Relaxed structures: CsCdBr3

In CsCdBr3, every Cd atom was replaced by Mg or Ca. Each began in the structure of CsCdBr3, and the atoms and the lattice relaxed within its symmetry.

CsCdBr3 (P63/mmc), relaxed in PBE+D3 (GPAW):
{"group": "P6_3/mmc", "cell": {"a": 7.781, "c": 6.776}, "sites": [["Br", "6h", 0.1657, 0.3314, 0.75], ["Cd", "2a", 0, 0, 0], ["Cs", "2c", "1/3", "2/3", 0.25]]}

CsCdBr3 (P63/mmc), relaxed in LAK (VASP):
{"group": "P6_3/mmc", "cell": {"a": 7.744, "c": 6.837}, "sites": [["Br", "6h", 0.1678, 0.3356, 0.75], ["Cd", "2a", 0, 0, 0], ["Cs", "2c", "1/3", "2/3", 0.25]]}

CsCdBr3 (P63/mmc), relaxed in PBE (CP2K):
{"group": "P6_3/mmc", "cell": {"a": 7.921, "c": 6.93}, "sites": [["Br", "6h", 0.1625, 0.3251, 0.75], ["Cd", "2a", 0, 0, 0], ["Cs", "2c", "1/3", "2/3", 0.25]]}

CsMgBr3 (P63/mmc), relaxed in PBE+D3 (GPAW):
{"group": "P6_3/mmc", "cell": {"a": 7.714, "c": 6.533}, "sites": [["Br", "6h", 0.1596, 0.3192, 0.75], ["Cs", "2c", "1/3", "2/3", 0.25], ["Mg", "2a", 0, 0, 0]]}

CsMgBr3 (P63/mmc), relaxed in LAK (VASP):
{"group": "P6_3/mmc", "cell": {"a": 7.636, "c": 6.51}, "sites": [["Br", "6h", 0.1608, 0.3216, 0.75], ["Cs", "2c", "1/3", "2/3", 0.25], ["Mg", "2a", 0, 0, 0]]}

CsMgBr3 (P63/mmc), relaxed in PBE (CP2K):
{"group": "P6_3/mmc", "cell": {"a": 7.843, "c": 6.717}, "sites": [["Br", "6h", 0.1584, 0.3168, 0.75], ["Cs", "2c", "1/3", "2/3", 0.25], ["Mg", "2a", 0, 0, 0]]}

CsCaBr3 (P63/mmc), relaxed in PBEsol (VASP):
{"group": "P6_3/mmc", "cell": {"a": 7.71, "c": 7.06}, "sites": [["Br", "6h", 0.1682, 0.3363, 0.75], ["Ca", "2a", 0, 0, 0], ["Cs", "2c", "1/3", "2/3", 0.25]]}

CsCaBr3 (P63/mmc), relaxed in PBE+D3 (GPAW):
{"group": "P6_3/mmc", "cell": {"a": 7.868, "c": 7.045}, "sites": [["Br", "6h", 0.1675, 0.3351, 0.75], ["Ca", "2a", 0, 0, 0], ["Cs", "2c", "1/3", "2/3", 0.25]]}

CsCaBr3 (P63/mmc), relaxed in LAK (VASP):
{"group": "P6_3/mmc", "cell": {"a": 7.793, "c": 7.065}, "sites": [["Br", "6h", 0.1688, 0.3375, 0.75], ["Ca", "2a", 0, 0, 0], ["Cs", "2c", "1/3", "2/3", 0.25]]}

CsMgBr3 (P63/mmc), held on the lattice of CsCdBr3, relaxed in PBEsol (VASP):
{"group": "P6_3/mmc", "cell": {"a": 7.619, "c": 6.705}, "sites": [["Br", "6h", 0.1588, 0.3176, 0.75], ["Cs", "2c", "1/3", "2/3", 0.25], ["Mg", "2a", 0, 0, 0]]}

CsMgBr3 (P63/mmc), held on the lattice of CsCdBr3, relaxed in PBE+D3 (GPAW):
{"group": "P6_3/mmc", "cell": {"a": 7.781, "c": 6.776}, "sites": [["Br", "6h", 0.1573, 0.3146, 0.75], ["Cs", "2c", "1/3", "2/3", 0.25], ["Mg", "2a", 0, 0, 0]]}

CsMgBr3 (P63/mmc), held on the lattice of CsCdBr3, relaxed in LAK (VASP):
{"group": "P6_3/mmc", "cell": {"a": 7.744, "c": 6.838}, "sites": [["Br", "6h", 0.1572, 0.3144, 0.75], ["Cs", "2c", "1/3", "2/3", 0.25], ["Mg", "2a", 0, 0, 0]]}

CsMgBr3 (P63/mmc), held on the lattice of CsCdBr3, relaxed in PBE (CP2K):
{"group": "P6_3/mmc", "cell": {"a": 7.926, "c": 6.93}, "sites": [["Br", "6h", 0.1558, 0.3115, 0.75], ["Cs", "2c", "1/3", "2/3", 0.25], ["Mg", "2a", 0, 0, 0]]}
